Relaxed structures: BaBi2

The crystal structure of BaBi2 was changed from P21/m to Fd-3m, Cmcm or C2/m. The composition was held, and the atoms and the lattice relaxed within each structure's symmetry.

BaBi2 (P21/m), relaxed in PBEsol (our DFT code):
{"group": "P2_1/m", "cell": {"a": 5.236, "b": 4.584, "c": 9.21, "beta": 102.99}, "sites": [["Ba", "2e", 0.0812, 0.75, 0.2031], ["Bi", "2e", 0.3154, 0.25, 0.5238], ["Bi", "2e", 0.4533, 0.75, 0.8818]]}

BaBi2 (P21/m), relaxed in BEEF-vdW (VASP):
{"group": "P2_1/m", "cell": {"a": 5.35, "b": 4.715, "c": 9.633, "beta": 102.96}, "sites": [["Ba", "2e", 0.0847, 0.75, 0.2049], ["Bi", "2e", 0.3165, 0.25, 0.5224], ["Bi", "2e", 0.4528, 0.75, 0.8859]]}

BaBi2 (P21/m), relaxed in BLYP (VASP):
{"group": "P2_1/m", "cell": {"a": 5.414, "b": 4.768, "c": 10.099, "beta": 102.1}, "sites": [["Ba", "2e", 0.0922, 0.75, 0.2123], ["Bi", "2e", 0.3196, 0.25, 0.5218], ["Bi", "2e", 0.4501, 0.75, 0.8928]]}

BaBi2 (P21/m), relaxed in r2SCAN+SOC (our DFT code):
{"group": "P2_1/m", "cell": {"a": 5.208, "b": 4.717, "c": 9.651, "beta": 102.8}, "sites": [["Ba", "2e", 0.0885, 0.75, 0.2093], ["Bi", "2e", 0.3124, 0.25, 0.5182], ["Bi", "2e", 0.4526, 0.75, 0.8901]]}

BaBi2 (P21/m), relaxed in HSE06 (our DFT code):
{"group": "P2_1/m", "cell": {"a": 5.316, "b": 4.586, "c": 9.559, "beta": 102.65}, "sites": [["Ba", "2e", 0.0837, 0.75, 0.2082], ["Bi", "2e", 0.3211, 0.25, 0.5228], ["Bi", "2e", 0.4551, 0.75, 0.8881]]}

BaBi2 (Fd-3m), relaxed in PBEsol (our DFT code):
{"group": "Fd-3m", "origin": 2, "cell": {"a": 9.448}, "sites": [["Ba", "8a", 0.125, 0.125, 0.125], ["Bi", "16d", 0, 0, 0.5]]}

BaBi2 (Fd-3m), relaxed in BEEF-vdW (VASP):
{"group": "Fd-3m", "origin": 2, "cell": {"a": 9.7}, "sites": [["Ba", "8a", 0.125, 0.125, 0.125], ["Bi", "16d", 0, 0, 0.5]]}

BaBi2 (Fd-3m), relaxed in BLYP (VASP):
{"group": "Fd-3m", "origin": 2, "cell": {"a": 9.875}, "sites": [["Ba", "8a", 0.125, 0.125, 0.125], ["Bi", "16d", 0, 0, 0.5]]}

BaBi2 (Fd-3m), relaxed in r2SCAN+SOC (our DFT code):
{"group": "Fd-3m", "origin": 2, "cell": {"a": 9.614}, "sites": [["Ba", "8a", 0.125, 0.125, 0.125], ["Bi", "16d", 0, 0, 0.5]]}

BaBi2 (Fd-3m), relaxed in HSE06 (our DFT code):
{"group": "Fd-3m", "origin": 2, "cell": {"a": 9.552}, "sites": [["Ba", "8a", 0.125, 0.125, 0.125], ["Bi", "16d", 0, 0, 0.5]]}

BaBi2 (Cmcm), unstable to distortion according to a learned potential, relaxed in PBEsol (our DFT code):
{"group": "Cmcm", "cell": {"a": 5.071, "b": 18.171, "c": 4.597}, "sites": [["Ba", "4c", 0, 0.1022, 0.75], ["Bi", "4c", 0, 0.2573, 0.25], ["Bi", "4c", 0, 0.442, 0.75]]}

BaBi2 (Cmcm), unstable to distortion according to a learned potential, relaxed in BEEF-vdW (VASP):
{"group": "Cmcm", "cell": {"a": 5.181, "b": 18.985, "c": 4.733}, "sites": [["Ba", "4c", 0, 0.1035, 0.75], ["Bi", "4c", 0, 0.2575, 0.25], ["Bi", "4c", 0, 0.4441, 0.75]]}

BaBi2 (Cmcm), unstable to distortion according to a learned potential, relaxed in BLYP (VASP):
{"group": "Cmcm", "cell": {"a": 5.204, "b": 20.098, "c": 4.786}, "sites": [["Ba", "4c", 0, 0.1082, 0.75], ["Bi", "4c", 0, 0.2571, 0.25], ["Bi", "4c", 0, 0.4481, 0.75]]}

BaBi2 (Cmcm), unstable to distortion according to a learned potential, relaxed in r2SCAN+SOC (our DFT code):
{"group": "Cmcm", "cell": {"a": 5.083, "b": 18.857, "c": 4.742}, "sites": [["Ba", "4c", 0, 0.1056, 0.75], ["Bi", "4c", 0, 0.2553, 0.25], ["Bi", "4c", 0, 0.4452, 0.75]]}

BaBi2 (Cmcm), unstable to distortion according to a learned potential, relaxed in HSE06 (our DFT code):
{"group": "Cmcm", "cell": {"a": 5.099, "b": 19.105, "c": 4.586}, "sites": [["Ba", "4c", 0, 0.1057, 0.75], ["Bi", "4c", 0, 0.2561, 0.25], ["Bi", "4c", 0, 0.4463, 0.75]]}

BaBi2 (C2/m), relaxed in PBEsol (our DFT code):
{"group": "C2/m", "cell": {"a": 12.669, "b": 5.239, "c": 6.982, "beta": 100.15}, "sites": [["Ba", "4i", 0.1257, 0, 0.3111], ["Bi", "4i", 0.0721, 0.5, 0.7036], ["Bi", "4i", 0.2005, 0, 0.8483]]}

BaBi2 (C2/m), relaxed in BEEF-vdW (VASP):
{"group": "C2/m", "cell": {"a": 13.032, "b": 5.383, "c": 7.194, "beta": 99.29}, "sites": [["Ba", "4i", 0.1274, 0, 0.3086], ["Bi", "4i", 0.0704, 0.5, 0.7022], ["Bi", "4i", 0.1967, 0, 0.8418]]}

BaBi2 (C2/m), relaxed in BLYP (VASP):
{"group": "C2/m", "cell": {"a": 13.414, "b": 5.388, "c": 7.421, "beta": 98.14}, "sites": [["Ba", "4i", 0.1303, 0, 0.3017], ["Bi", "4i", 0.0678, 0.5, 0.6963], ["Bi", "4i", 0.1902, 0, 0.8327]]}

BaBi2 (C2/m), relaxed in r2SCAN+SOC (our DFT code):
{"group": "C2/m", "cell": {"a": 12.773, "b": 5.338, "c": 7.204, "beta": 97.91}, "sites": [["Ba", "4i", 0.1267, 0, 0.3052], ["Bi", "4i", 0.0728, 0.5, 0.6929], ["Bi", "4i", 0.1935, 0, 0.8397]]}

BaBi2 (C2/m), relaxed in HSE06 (our DFT code):
{"group": "C2/m", "cell": {"a": 12.794, "b": 5.331, "c": 7.102, "beta": 101.02}, "sites": [["Ba", "4i", 0.1261, 0, 0.3045], ["Bi", "4i", 0.0719, 0.5, 0.7036], ["Bi", "4i", 0.1945, 0, 0.8393]]}
